Crystal record: ScTi3Co4Ni4 (Cm)

ScTi3Co4Ni4 was modelled from ScZr3Co8 (R3m) by replacing Zr by Ti, then replacing 50% of the Co by Ni in an ordered pattern.

Method
The geometry is from r2SCAN (our DFT code, 500 eV cutoff) under symmetry constraints. Values from PBEsol (our DFT code) and the machine-learned potential SevenNet-l3i5 follow a separate relaxation.

Computing times, on virtual CPUs of a shared AMD EPYC server
Method | k-points | One run
r2SCAN (our DFT code) | 8×8×8 | 4.3 min on 8 CPUs
r2SCAN (VASP) | 8×8×8 | not given
PBEsol (our DFT code) | 8×8×8 | 2.7 min on 8 CPUs
r2SCAN (our DFT code, second run) | 8×8×8 | 2.5 min on 4 CPUs
SevenNet-l3i5 | n/a | under 1 s on 1 CPU
One run is the wall time to compute the 12-atom cell from scratch, at fixed geometry with those k-points, plus any analysis of its bands, orbitals and charges, which differs between methods.

r2SCAN tends to overstate a metal's moments. The density of states is a broadened average over interpolated bands, and can be 20% or more from the value at the Fermi level itself. The spins were started parallel, and another order may lie lower.

Structure
Monoclinic, Cm (No. 8), with a = 8.347 Å, b = 4.643 Å, c = 8.349 Å, β = 110.3°
Sc 2a (0.005, 0, 0.004)
Ni 2a (0.313, 0, 0.941), 2a (0.811, 0, 0.441), 2a (0.564, 0, 0.194), 2a (0.062, 0, 0.688)
Co 4b (0.316, 0.249, 0.195), 4b (0.312, 0.248, 0.688)
Ti 2a (0.124, 0, 0.385), 2a (0.495, 0, 0.500), 2a (0.631, 0, 0.863)

Properties
Property | Method and value
Formation energy (eV/atom) | PBEsol gives −0.368, SevenNet-l3i5 gives −0.388
Spin moment per atom (μB) | PBEsol gives 0.08
Volume per atom (Å³) | PBEsol gives 12.18, SevenNet-l3i5 gives 12.57
Bulk modulus (GPa) | SevenNet-l3i5 gives 158
Density of states within 0.4 eV of E_F (states/eV per atom) | PBEsol gives 1.24

The hybrid HSE06 in our DFT code has no result, as its electronic state failed the program's own checks.

Stability
At 0 K, SevenNet-l3i5 finds no imaginary vibration in a supercell of 48 atoms. Its r2SCAN energy of mixing from ScTi3Co8 and ScTi3Ni8 in the R3m structure is −32 meV/atom.